LiCo2AlO4 (C2/m)

LiCo2AlO4 was built from CuCo2AlO4 (C2/m; itself made from PtCoO2 by substitution) by replacing Cu by Li.

Method
The geometry is from PBEsol (VASP, 520 eV cutoff) under symmetry constraints. Values from the machine-learned potential MACE-MPA-0 follow a separate relaxation.

Computing times, on virtual CPUs of a shared server
Method | k-points | One run
PBEsol (VASP) | 12×7×12 | 2.1 min on 6 CPUs
MACE-MPA-0 | n/a | under 1 s on 1 CPU
One run is the wall time to compute the 8-atom cell from scratch, at fixed geometry with those k-points, plus any analysis of its bands, orbitals and charges, which differs between methods.

The cell's proportions changed by 88% as it relaxed. The density of states is a broadened average over interpolated bands, and can be 20% or more from the value at the Fermi level itself. PBEsol often misses the gap of magnetic compounds like this one. Bulk LiCo2AlO4 was computed with parallel spins. At its relaxed geometry under PBEsol, the lower of two antiparallel starts ends within 15 meV per magnetic atom, so the true order is left open.

Structure
Monoclinic, C2/m (No. 12), with a = 10.995 Å, b = 2.794 Å, c = 4.813 Å, β = 114.3°
O 4i (0.3844, 0, 0.072), 4i (0.1107, 0, 0.451)
Al 2d (0, 1/2, 1/2)
Co 4i (0.2364, 0, 0.217)
Li 2a (0, 0, 0)

Stability
At 0 K, MACE-MPA-0 finds no imaginary vibration in a supercell of 32 atoms.

Properties
Formation energy (eV/atom): PBEsol gives −1.644
Spin moment per atom (μB): PBEsol gives 0.75
Volume per atom (Å³): PBEsol gives 8.42, MACE-MPA-0 gives 8.99
Bulk modulus (GPa): MACE-MPA-0 gives 154
Density of states at E_F (states/eV per atom): PBEsol gives 0.42

It has no band gap in PBEsol, and the states at the Fermi level are mainly Co d.